Relaxed structures: TaWS3Se

Biaxial strain was applied to TaWS3Se in the (0001) plane. Positive strain is tensile. The atoms and the rest of the lattice relaxed, so that the only stress is the imposed one.

TaWS3Se (P3m1), -2% biaxial strain in the (0001) plane, relaxed in PBE+D3(BJ) (VASP):
{"group": "P3m1", "cell": {"a": 3.19, "c": 12.305}, "sites": [["S", "1a", 0, 0, 0.6124], ["S", "1c", "2/3", "1/3", 0.1265], ["S", "1c", "2/3", "1/3", 0.3803], ["Se", "1a", 0, 0, 0.8863], ["Ta", "1c", "2/3", "1/3", 0.7411], ["W", "1a", 0, 0, 0.2534]]}

TaWS3Se (P3m1), -1% biaxial strain in the (0001) plane, relaxed in PBE+D3(BJ) (VASP):
{"group": "P3m1", "cell": {"a": 3.223, "c": 12.268}, "sites": [["S", "1a", 0, 0, 0.6132], ["S", "1c", "2/3", "1/3", 0.1269], ["S", "1c", "2/3", "1/3", 0.3795], ["Se", "1a", 0, 0, 0.8858], ["Ta", "1c", "2/3", "1/3", 0.7413], ["W", "1a", 0, 0, 0.2532]]}

TaWS3Se (P3m1), +1% biaxial strain in the (0001) plane, relaxed in PBE+D3(BJ) (VASP):
{"group": "P3m1", "cell": {"a": 3.288, "c": 12.198}, "sites": [["S", "1a", 0, 0, 0.6147], ["S", "1c", "2/3", "1/3", 0.1277], ["S", "1c", "2/3", "1/3", 0.3782], ["Se", "1a", 0, 0, 0.8849], ["Ta", "1c", "2/3", "1/3", 0.7414], ["W", "1a", 0, 0, 0.253]]}

TaWS3Se (P3m1), +2% biaxial strain in the (0001) plane, relaxed in PBE+D3(BJ) (VASP):
{"group": "P3m1", "cell": {"a": 3.32, "c": 12.167}, "sites": [["S", "1a", 0, 0, 0.6154], ["S", "1c", "2/3", "1/3", 0.1282], ["S", "1c", "2/3", "1/3", 0.3776], ["Se", "1a", 0, 0, 0.8844], ["Ta", "1c", "2/3", "1/3", 0.7415], ["W", "1a", 0, 0, 0.2529]]}

TaWS3Se (P3m1), +2% biaxial strain in the (0001) plane, other dimensions held, relaxed in PBE+D3(BJ) (VASP):
{"group": "P3m1", "cell": {"a": 3.32, "c": 12.235}, "sites": [["S", "1a", 0, 0, 0.616], ["S", "1c", "2/3", "1/3", 0.1288], ["S", "1c", "2/3", "1/3", 0.377], ["Se", "1a", 0, 0, 0.8837], ["Ta", "1c", "2/3", "1/3", 0.7415], ["W", "1a", 0, 0, 0.2529]]}
